Trigonal La2NiZnS6 from first principles

La2NiZnS6 was derived from La2NiZnO6 (R-3) by replacing O by S.

Method
Structure relaxed by PBE in the program Quantum ESPRESSO. Relaxed separately: the machine-learned potential PET-OMAD-S.

Computing times, on virtual CPUs of a shared server
Method | k-points | One run
PBE (Quantum ESPRESSO) | 6×6×6 | 3.4 min on 8 CPUs
PET-OMAD-S | n/a | under 1 s on 1 CPU
One run is the wall time to compute the 10-atom cell from scratch, at fixed geometry with those k-points, plus any analysis of its bands, orbitals and charges, which differs between methods.

The density of states is a broadened average over interpolated bands, and can be 20% or more from the value at the Fermi level itself. The properties listed below are for a state with no moment on Ni. The formation energy's elemental references include the S8 molecule.

Properties
Property | Method and value
Formation energy (eV/atom) | PBE gives −1.175
Volume per atom (Å³) | PBE gives 20.03, PET-OMAD-S gives 19.14
Bulk modulus (GPa) | PET-OMAD-S gives 76
Density of states at E_F (states/eV per atom) | PBE gives 0.41

It has no band gap in PBE, and the states at the Fermi level are mainly S p and Ni d.

Stability
At 0 K, PET-OMAD-S finds no imaginary vibration in a supercell of 80 atoms.

Structure
The crystal is trigonal (R-3). Its primitive cell in POSCAR format:
La2NiZnS6
1.0
3.4578 1.9964 4.8355
-3.4578 1.9964 4.8355
0 -3.9927 4.8355
S Ni Zn La
6 1 1 2
Direct
0.7692 0.326 0.1564
0.1564 0.7692 0.326
0.326 0.1564 0.7692
0.2308 0.674 0.8436
0.674 0.8436 0.2308
0.8436 0.2308 0.674
0 0 0
0.5 0.5 0.5
0.7526 0.7526 0.7526
0.2474 0.2474 0.2474